Relaxed structures: MoPt4

The amount of Ag in MoPt4 was varied, by putting it in place of one Pt atom (next to 12 Pt) in cells of 45, 25 and 10 atoms. In each cell the atoms and the lattice relaxed.

MoPt4 (I4/mmm), relaxed in vdW-DF-cx (SIESTA):
{"group": "I4/mmm", "cell": {"a": 2.748, "c": 20.018}, "sites": [["Mo", "2a", 0, 0, 0], ["Pt", "4e", 0, 0, 0.1999], ["Pt", "4e", 0, 0, 0.4039]]}

Ag substituting for Pt (next to 12 Pt) in MoPt4 (I4/mmm), 2.78% Ag, relaxed in r2SCAN (our DFT code):
{"group": "I4mm", "cell": {"a": 8.264, "c": 20.137}, "sites": [["Ag", "2a", 0, 0, 0.4682], ["Mo", "2a", 0, 0, 0.6657], ["Mo", "8c", 0.1662, 0.1662, 0.167], ["Mo", "8d", 0, 0.3338, 0.6666], ["Pt", "2a", 0, 0, 0.0712], ["Pt", "2a", 0, 0, 0.2632], ["Pt", "2a", 0, 0, 0.8664], ["Pt", "8c", 0.1659, 0.1659, 0.7617], ["Pt", "8c", 0.1672, 0.1672, 0.9667], ["Pt", "8c", 0.1673, 0.1673, 0.3663], ["Pt", "8c", 0.1685, 0.1685, 0.5715], ["Pt", "8d", 0, 0.3332, 0.0711], ["Pt", "8d", 0, 0.3332, 0.8663], ["Pt", "8d", 0, 0.3333, 0.2624], ["Pt", "8d", 0, 0.3342, 0.4668]]}

Ag substituting for Pt (next to 12 Pt) in MoPt4 (I4/mmm), 2.78% Ag, relaxed in PBEsol (our DFT code):
{"group": "I4mm", "cell": {"a": 8.225, "c": 19.97}, "sites": [["Ag", "2a", 0, 0, 0.4681], ["Mo", "2a", 0, 0, 0.6658], ["Mo", "8c", 0.1664, 0.1664, 0.1669], ["Mo", "8d", 0, 0.3337, 0.6666], ["Pt", "2a", 0, 0, 0.0709], ["Pt", "2a", 0, 0, 0.2632], ["Pt", "2a", 0, 0, 0.8664], ["Pt", "8c", 0.166, 0.166, 0.762], ["Pt", "8c", 0.1671, 0.1671, 0.9667], ["Pt", "8c", 0.1672, 0.1672, 0.3663], ["Pt", "8c", 0.1684, 0.1684, 0.5712], ["Pt", "8d", 0, 0.3332, 0.8663], ["Pt", "8d", 0, 0.3332, 0.0708], ["Pt", "8d", 0, 0.3332, 0.2626], ["Pt", "8d", 0, 0.3341, 0.4668]]}

Ag substituting for Pt (next to 12 Pt) in MoPt4 (I4/mmm), 5% Ag, relaxed in r2SCAN (our DFT code):
{"group": "I4", "cell": {"a": 6.162, "c": 20.148}, "sites": [["Ag", "2a", 0, 0, 0.7986], ["Mo", "2a", 0, 0, 0.6007], ["Mo", "8c", 0.101, 0.2996, 0.0997], ["Pt", "2a", 0, 0, 0.0037], ["Pt", "2a", 0, 0, 0.1956], ["Pt", "2a", 0, 0, 0.4007], ["Pt", "8c", 0.0932, 0.3007, 0.3002], ["Pt", "8c", 0.1004, 0.3005, 0.9005], ["Pt", "8c", 0.1013, 0.3026, 0.6952], ["Pt", "8c", 0.1014, 0.2996, 0.5047]]}

Ag substituting for Pt (next to 12 Pt) in MoPt4 (I4/mmm), 5% Ag, relaxed in PBEsol (our DFT code):
{"group": "I4", "cell": {"a": 6.134, "c": 19.967}, "sites": [["Ag", "2a", 0, 0, 0.7987], ["Mo", "2a", 0, 0, 0.6006], ["Mo", "8c", 0.1008, 0.3, 0.0997], ["Pt", "2a", 0, 0, 0.0035], ["Pt", "2a", 0, 0, 0.1959], ["Pt", "2a", 0, 0, 0.4006], ["Pt", "8c", 0.0944, 0.3005, 0.3002], ["Pt", "8c", 0.1004, 0.3005, 0.9004], ["Pt", "8c", 0.1013, 0.2997, 0.5044], ["Pt", "8c", 0.1013, 0.3024, 0.6955]]}

Ag substituting for Pt (next to 12 Pt) in MoPt4 (I4/mmm), 12.5% Ag, relaxed in r2SCAN (our DFT code):
10
Lattice="2.7673 2.7673 0 2.7669 -2.7669 0 -1.3837 -1.3837 -10.0461" pbc="T T T"
Mo 1.384 1.384 -10.032
Pt 0 0 -8.143
Pt 2.767 0 -8.144
Pt 1.383 -1.383 -6.019
Ag 1.384 1.384 -6.041
Pt 0 0 -3.999
Pt 2.767 0 -3.998
Pt 1.383 -1.383 -1.917
Pt 1.384 1.384 -1.917
Mo 2.767 0 -0.019

Ag substituting for Pt (next to 12 Pt) in MoPt4 (I4/mmm), 12.5% Ag, relaxed in PBEsol (our DFT code):
10
Lattice="2.7518 2.7518 0 2.7518 -2.7518 0 -1.3759 -1.3759 -9.9668" pbc="T T T"
Mo 1.376 1.376 -9.952
Pt 0 0 -8.072
Pt 2.752 0 -8.073
Pt 1.376 -1.376 -5.971
Ag 1.376 1.376 -5.993
Pt 0 0 -3.969
Pt 2.752 0 -3.969
Pt 1.376 -1.376 -1.909
Pt 1.376 1.376 -1.908
Mo 2.752 0 -0.017

Ag substituting for Pt (next to 12 Pt) in MoPt4 (I4/mmm), 12.5% Ag, relaxed in vdW-DF-cx (SIESTA):
10
Lattice="2.7629 2.7629 0 2.7623 -2.7623 0 -1.3814 -1.3814 -9.9926" pbc="T T T"
Mo 1.381 1.381 -9.981
Pt 0 0 -8.095
Pt 2.763 0 -8.095
Pt 1.381 -1.381 -5.988
Ag 1.381 1.381 -6.009
Pt 0 0 -3.975
Pt 2.763 0 -3.975
Pt 1.381 -1.381 -1.914
Pt 1.381 1.381 -1.914
Mo 2.763 0 -0.017
